Relaxed structures: GeSi5

A uniaxial stress strained GeSi5 along [0001]. Positive strain is tensile. Indices refer to the conventional cell of the ordered crystal (P-3m1). On the cubic axes of the simpler crystal in which Si and Ge aren't told apart, [0001] is of the type <111>. The atoms and the rest of the lattice relaxed, so that the only stress is the imposed one.

GeSi5 (P-3m1), -2% uniaxial strain along [0001], relaxed in r2SCAN (VASP):
{"group": "P-3m1", "cell": {"a": 3.887, "c": 18.572}, "sites": [["Ge", "2d", "1/3", "2/3", 0.9773], ["Si", "2c", 0, 0, 0.1896], ["Si", "2c", 0, 0, 0.315], ["Si", "2d", "1/3", "2/3", 0.3548], ["Si", "2d", "1/3", "2/3", 0.4801], ["Si", "2d", "1/3", "2/3", 0.8499]]}

GeSi5 (P-3m1), -2% uniaxial strain along [0001], relaxed in PBEsol (GPAW):
{"group": "P-3m1", "cell": {"a": 3.891, "c": 18.579}, "sites": [["Ge", "2d", "1/3", "2/3", 0.9772], ["Si", "2c", 0, 0, 0.1898], ["Si", "2c", 0, 0, 0.3153], ["Si", "2d", "1/3", "2/3", 0.3548], ["Si", "2d", "1/3", "2/3", 0.4803], ["Si", "2d", "1/3", "2/3", 0.8494]]}

GeSi5 (P-3m1), -1% uniaxial strain along [0001], relaxed in r2SCAN (VASP):
{"group": "P-3m1", "cell": {"a": 3.88, "c": 18.762}, "sites": [["Ge", "2d", "1/3", "2/3", 0.977], ["Si", "2c", 0, 0, 0.1899], ["Si", "2c", 0, 0, 0.3147], ["Si", "2d", "1/3", "2/3", 0.3551], ["Si", "2d", "1/3", "2/3", 0.4798], ["Si", "2d", "1/3", "2/3", 0.8501]]}

GeSi5 (P-3m1), -1% uniaxial strain along [0001], relaxed in PBEsol (GPAW):
{"group": "P-3m1", "cell": {"a": 3.883, "c": 18.769}, "sites": [["Ge", "2d", "1/3", "2/3", 0.9769], ["Si", "2c", 0, 0, 0.1901], ["Si", "2c", 0, 0, 0.315], ["Si", "2d", "1/3", "2/3", 0.3551], ["Si", "2d", "1/3", "2/3", 0.4799], ["Si", "2d", "1/3", "2/3", 0.8497]]}

GeSi5 (P-3m1), +1% uniaxial strain along [0001], relaxed in r2SCAN (VASP):
{"group": "P-3m1", "cell": {"a": 3.868, "c": 19.141}, "sites": [["Ge", "2d", "1/3", "2/3", 0.9766], ["Si", "2c", 0, 0, 0.1904], ["Si", "2c", 0, 0, 0.3143], ["Si", "2d", "1/3", "2/3", 0.3556], ["Si", "2d", "1/3", "2/3", 0.4794], ["Si", "2d", "1/3", "2/3", 0.8506]]}

GeSi5 (P-3m1), +1% uniaxial strain along [0001], relaxed in PBEsol (GPAW):
{"group": "P-3m1", "cell": {"a": 3.869, "c": 19.148}, "sites": [["Ge", "2d", "1/3", "2/3", 0.9764], ["Si", "2c", 0, 0, 0.1907], ["Si", "2c", 0, 0, 0.3145], ["Si", "2d", "1/3", "2/3", 0.3557], ["Si", "2d", "1/3", "2/3", 0.4794], ["Si", "2d", "1/3", "2/3", 0.8503]]}

GeSi5 (P-3m1), +2% uniaxial strain along [0001], relaxed in r2SCAN (VASP):
{"group": "P-3m1", "cell": {"a": 3.862, "c": 19.33}, "sites": [["Ge", "2d", "1/3", "2/3", 0.9764], ["Si", "2c", 0, 0, 0.1906], ["Si", "2c", 0, 0, 0.3141], ["Si", "2d", "1/3", "2/3", 0.3558], ["Si", "2d", "1/3", "2/3", 0.4791], ["Si", "2d", "1/3", "2/3", 0.8508]]}

GeSi5 (P-3m1), +2% uniaxial strain along [0001], relaxed in PBEsol (GPAW):
{"group": "P-3m1", "cell": {"a": 3.863, "c": 19.338}, "sites": [["Ge", "2d", "1/3", "2/3", 0.9762], ["Si", "2c", 0, 0, 0.1909], ["Si", "2c", 0, 0, 0.3143], ["Si", "2d", "1/3", "2/3", 0.3559], ["Si", "2d", "1/3", "2/3", 0.4792], ["Si", "2d", "1/3", "2/3", 0.8505]]}

GeSi5 (P-3m1), +2% uniaxial strain along [0001], other dimensions held, relaxed in r2SCAN (VASP):
{"group": "P-3m1", "cell": {"a": 3.873, "c": 19.33}, "sites": [["Ge", "2d", "1/3", "2/3", 0.9765], ["Si", "2c", 0, 0, 0.1906], ["Si", "2c", 0, 0, 0.3141], ["Si", "2d", "1/3", "2/3", 0.3557], ["Si", "2d", "1/3", "2/3", 0.4792], ["Si", "2d", "1/3", "2/3", 0.8508]]}

GeSi5 (P-3m1), +2% uniaxial strain along [0001], other dimensions held, relaxed in PBEsol (GPAW):
{"group": "P-3m1", "cell": {"a": 3.876, "c": 19.338}, "sites": [["Ge", "2d", "1/3", "2/3", 0.9763], ["Si", "2c", 0, 0, 0.1909], ["Si", "2c", 0, 0, 0.3143], ["Si", "2d", "1/3", "2/3", 0.3559], ["Si", "2d", "1/3", "2/3", 0.4792], ["Si", "2d", "1/3", "2/3", 0.8504]]}
